Relaxed structures: LiMnO2

One point defect at a time was put into LiMnO2: O vacancy; Li-on-Mn antisite; O interstitial. The perfect cell has 32 atoms. Its lattice was held, and the atoms relaxed.

LiMnO2 (Fddd), spin-polarized, relaxed in r2SCAN:
{"group": "Fddd", "origin": 2, "cell": {"a": 7.94, "b": 7.982, "c": 9.249}, "sites": [["Li", "16d", 0, 0, 0.5], ["Mn", "16c", 0, 0, 0], ["O", "32h", 0.0095, 0.0095, 0.2511]]}

LiMnO2 (Fddd), spin-polarized, relaxed in r2SCAN+rVV10:
{"group": "Fddd", "origin": 2, "cell": {"a": 7.929, "b": 7.974, "c": 9.145}, "sites": [["Li", "16d", 0, 0, 0.5], ["Mn", "16c", 0, 0, 0], ["O", "32h", 0.0093, 0.0094, 0.252]]}

A neutral O vacancy in LiMnO2 (Fddd), 32-atom cell, spin-polarized, relaxed in r2SCAN:
31
Lattice="-2.8221 2.8221 4.6244 2.8221 -2.8221 4.6244 5.6147 5.6147 0" pbc="T T T"
O 1.312 0.016 1.167
Mn 0.001 1.416 1.161
Li 2.827 4.209 1.206
Mn 5.618 4.214 1.175
O 4.318 5.626 1.163
Mn 1.425 2.794 3.445
Li 1.42 5.622 3.445
Li 1.265 -0.076 3.548
O -0.022 1.463 3.451
O 5.612 1.456 3.486
Mn -1.412 2.81 3.463
Mn 7.015 2.788 3.475
O -0.064 4.144 3.464
O 2.831 4.099 3.471
O 5.643 4.104 3.484
Li 4.197 5.607 3.465
Mn 4.196 2.788 3.564
Li -0.001 4.27 5.518
O 1.533 0.027 5.719
O 4.112 0.02 5.734
Li -0.007 1.431 5.8
Mn 2.822 1.433 5.796
O 1.503 2.821 5.808
O 4.116 2.814 5.827
Mn 2.795 4.233 5.814
Li 5.621 4.22 5.783
O 1.494 5.627 5.774
O 4.098 5.626 5.792
O -0.007 1.309 8.083
Li 1.505 2.743 8.123
O 5.616 4.316 8.082

A neutral O vacancy in LiMnO2 (Fddd), 32-atom cell, spin-polarized, relaxed in PBEsol:
31
Lattice="-2.8079 2.8079 4.6034 2.8079 -2.8079 4.6035 5.5732 5.5732 0" pbc="T T T"
O 1.302 0.016 1.181
Mn 0.005 1.412 1.156
Li 2.813 4.17 1.203
Mn 5.579 4.186 1.164
O 4.288 5.592 1.166
Mn -1.397 2.796 3.448
Mn 1.4 2.781 3.403
O 2.806 4.042 3.43
Li 1.398 5.578 3.43
Li 4.164 5.563 3.446
Li 1.275 -0.066 3.524
O 5.56 1.445 3.494
O -0.016 1.455 3.452
Mn 6.957 2.762 3.452
O -0.054 4.109 3.487
O 5.579 4.057 3.467
Mn 4.147 2.752 3.608
Li 0 4.237 5.531
O 1.535 0.03 5.675
O 4.086 0.022 5.688
Mn 2.809 1.433 5.684
O 1.484 5.592 5.735
Li -0.001 1.426 5.78
O 1.497 2.807 5.798
O 4.091 2.801 5.795
Mn 2.767 4.213 5.819
Li 5.585 4.193 5.766
O 4.065 5.59 5.753
O -0.01 1.287 8.031
O 5.573 4.286 8.028
Li 1.479 2.722 8.08

A neutral O vacancy in LiMnO2 (Fddd), 32-atom cell, spin-polarized, relaxed in r2SCAN+rVV10:
31
Lattice="-2.8191 2.8191 4.5724 2.8191 -2.8191 4.5724 5.6068 5.6068 0" pbc="T T T"
Mn 0.002 1.414 1.147
O 1.313 0.017 1.162
Li 2.823 4.206 1.193
Mn 5.611 4.209 1.161
O 4.31 5.619 1.16
O -0.023 1.459 3.422
Mn -1.411 2.806 3.419
Mn 1.426 2.786 3.407
Mn 7.005 2.783 3.436
O -0.063 4.139 3.423
O 2.829 4.095 3.424
Li 1.419 5.615 3.403
Li 4.191 5.599 3.426
Li 1.262 -0.075 3.512
O 5.604 1.452 3.46
Mn 4.187 2.779 3.522
O 5.633 4.098 3.454
Li -0.002 4.267 5.46
O 1.529 0.027 5.647
O 4.11 0.02 5.658
Li -0.008 1.43 5.736
Mn 2.82 1.431 5.728
O 1.498 2.819 5.749
Mn 2.791 4.227 5.745
Li 5.612 4.213 5.72
O 1.489 5.619 5.704
O 4.093 5.619 5.716
O 4.113 2.811 5.774
O -0.008 1.308 7.982
Li 1.502 2.742 8.032
O 5.607 4.307 7.982

A neutral Li-on-Mn antisite in LiMnO2 (Fddd), 32-atom cell, spin-polarized, relaxed in r2SCAN:
32
Lattice="-2.8221 2.8221 4.6244 2.8221 -2.8221 4.6244 5.6147 5.6147 0" pbc="T T T"
Mn 0.008 1.413 1.236
Li 2.811 1.4 1.156
Li 2.739 4.193 1.197
Mn 5.618 4.207 1.156
O 4.331 5.61 1.171
O 4.325 2.804 1.395
O 1.361 2.719 1.522
O -0.021 4.111 3.44
O 2.784 4.107 3.416
Li 4.222 -0.011 3.468
O 0.016 1.515 3.521
O 2.821 1.511 3.497
O 5.62 1.474 3.51
Mn 1.4 2.811 3.468
Mn 4.219 2.787 3.536
Mn 7.029 2.796 3.468
O 5.629 4.1 3.494
Li 4.207 5.618 3.468
Li 1.427 0.013 3.735
O 1.439 2.903 5.414
O -1.525 2.818 5.541
O 4.145 2.892 5.577
Li 0.061 1.429 5.74
Mn 2.792 4.209 5.701
Li 2.811 1.4 5.78
Li 5.618 4.207 5.78
O 4.084 5.627 5.765
O 1.477 -0.092 5.984
Li 4.195 2.787 7.826
Mn 1.403 0.013 8.025
O 0.002 1.326 8.051
O 5.608 4.315 8.066

A neutral Li-on-Mn antisite in LiMnO2 (Fddd), 32-atom cell, spin-polarized, relaxed in PBEsol:
32
Lattice="-2.8079 2.8079 4.6034 2.8079 -2.8079 4.6035 5.5732 5.5732 0" pbc="T T T"
Mn 0.007 1.397 1.24
Li 2.792 1.388 1.151
Mn 5.578 4.175 1.151
O 4.297 5.569 1.163
O 4.3 2.783 1.432
O 1.348 2.696 1.505
O -0.035 4.089 3.422
O 2.776 4.077 3.403
Li 4.196 -0.016 3.453
O 0 1.507 3.502
O 2.811 1.495 3.483
O 5.588 1.464 3.53
Mn 1.388 2.792 3.453
Mn 4.194 2.767 3.526
Mn 6.982 2.771 3.453
O 5.596 4.074 3.486
Li 4.175 5.578 3.453
Li 1.422 0.015 3.726
O 1.427 2.887 5.4
O -1.524 2.8 5.473
O 4.116 2.872 5.531
Li 0.059 1.425 5.734
Mn 2.769 4.187 5.665
O 4.052 5.588 5.742
Li 2.792 1.388 5.754
Li 5.525 1.351 5.774
Li 5.578 4.175 5.754
O 1.467 -0.096 5.977
Li 4.162 2.761 7.783
Mn 1.389 0.009 7.983
O -0.004 1.312 7.979
O 5.561 4.275 8.022

A neutral Li-on-Mn antisite in LiMnO2 (Fddd), 32-atom cell, spin-polarized, relaxed in r2SCAN+rVV10:
32
Lattice="-2.8191 2.8191 4.5724 2.8191 -2.8191 4.5724 5.6068 5.6068 0" pbc="T T T"
Li 2.807 1.398 1.143
Mn 5.611 4.201 1.143
Mn 0.008 1.413 1.212
O 4.322 5.602 1.162
O 4.315 2.8 1.37
O 1.359 2.72 1.486
Li 4.217 -0.012 3.429
Mn 1.398 2.807 3.429
Mn 7.02 2.792 3.429
O -0.02 4.108 3.404
O 2.779 4.104 3.375
Li 4.201 5.611 3.429
O 0.016 1.511 3.483
O 2.816 1.507 3.455
O 5.613 1.469 3.474
Mn 4.211 2.783 3.497
O 5.62 4.095 3.46
Li 1.422 0.016 3.693
O 1.436 2.894 5.373
O -1.52 2.815 5.488
O 4.141 2.885 5.527
Mn 2.788 4.202 5.647
Li 0.061 1.428 5.684
Li 2.807 1.398 5.715
Li 5.554 1.368 5.747
Li 5.611 4.201 5.715
O 4.08 5.62 5.696
O 1.474 -0.09 5.904
Li 4.192 2.78 7.738
Mn 1.403 0.012 7.934
O 0.002 1.327 7.957
O 5.602 4.307 7.971

A neutral O interstitial in LiMnO2 (Fddd), 32-atom cell, spin-polarized, relaxed in r2SCAN:
33
Lattice="-2.8221 2.8221 4.6244 2.8221 -2.8221 4.6244 5.6147 5.6147 0" pbc="T T T"
O 1.313 -0.006 1.232
Mn -0.019 1.359 1.17
O 4.326 2.91 1.172
Li 2.789 4.24 1.205
Mn 5.621 4.244 1.203
Li 2.674 1.501 1.31
O 4.282 5.601 1.257
Li 4.167 5.597 3.347
Li 1.435 -0.059 3.447
Mn 1.382 2.787 3.398
O -0.033 4.059 3.41
O 2.784 4.116 3.382
O -0.017 1.477 3.534
O 2.779 1.499 3.46
O 5.581 1.486 3.486
Mn -1.436 2.778 3.509
Mn 4.182 2.8 3.506
Mn 7 2.76 3.507
O 5.598 4.08 3.546
O 2.778 -1.598 3.646
Li 4.232 -0.026 3.642
O 1.287 3.323 5.42
Li -0.072 1.24 5.58
O 4.123 -0.031 5.721
Mn 2.806 4.359 5.75
O 1.496 -0.121 5.774
Mn 2.769 1.286 5.846
O 3.965 2.815 5.788
Li 5.596 4.169 5.758
O 4.135 5.647 5.854
O 1.282 2.293 6.392
Li 4.166 2.797 8.026
O 5.596 4.278 8.135

A neutral O interstitial in LiMnO2 (Fddd), 32-atom cell, spin-polarized, relaxed in PBEsol:
33
Lattice="-2.8079 2.8079 4.6034 2.8079 -2.8079 4.6035 5.5732 5.5732 0" pbc="T T T"
O 1.313 -0.005 1.241
Mn -0.014 1.353 1.167
O 4.294 2.898 1.156
Li 2.765 4.211 1.19
Mn 5.583 4.218 1.174
Li 2.652 1.48 1.315
O 4.256 5.564 1.262
O 2.754 4.082 3.347
Li 4.139 5.551 3.335
Li 1.418 -0.063 3.44
O 2.76 1.48 3.432
Mn 1.372 2.759 3.385
O -0.042 4.025 3.406
O -0.02 1.467 3.526
O 5.537 1.47 3.489
Mn 6.947 2.736 3.466
Mn -1.432 2.758 3.496
Mn 4.144 2.777 3.495
O 5.554 4.043 3.542
O 2.761 -1.595 3.633
Li 4.196 -0.031 3.625
O 1.292 3.313 5.395
Li -0.071 1.251 5.56
O 1.486 -0.126 5.73
O 4.106 -0.039 5.685
Li 5.56 4.132 5.73
Mn 2.791 4.354 5.735
Mn 2.757 1.258 5.829
O 3.916 2.795 5.769
O 4.118 5.621 5.826
O 1.286 2.275 6.362
Li 4.131 2.77 7.989
O 5.549 4.242 8.084

A neutral O interstitial in LiMnO2 (Fddd), 32-atom cell, spin-polarized, relaxed in r2SCAN+rVV10:
33
Lattice="-2.8191 2.8191 4.5724 2.8191 -2.8191 4.5724 5.6068 5.6068 0" pbc="T T T"
O 4.317 2.908 1.148
O 1.315 -0.006 1.227
Mn -0.019 1.357 1.164
Li 2.783 4.24 1.19
Mn 5.613 4.238 1.193
O 4.273 5.593 1.245
Li 2.669 1.507 1.271
O 2.781 4.113 3.344
Li 4.156 5.592 3.32
Li 1.441 -0.061 3.402
O 2.774 1.494 3.42
O 5.571 1.478 3.449
Mn 1.38 2.783 3.356
O -0.033 4.056 3.388
O -0.016 1.473 3.498
Mn -1.435 2.774 3.472
Mn 4.176 2.795 3.464
Mn 6.99 2.752 3.47
O 5.59 4.074 3.506
O 2.773 -1.598 3.598
Li 4.231 -0.028 3.604
O 1.285 3.321 5.369
Li -0.069 1.233 5.523
O 1.492 -0.121 5.706
O 4.119 -0.03 5.654
O 3.965 2.81 5.731
Li 5.588 4.166 5.702
Mn 2.804 4.354 5.682
Mn 2.764 1.286 5.772
O 4.132 5.641 5.773
O 1.278 2.284 6.328
Li 4.158 2.794 7.934
O 5.588 4.268 8.031
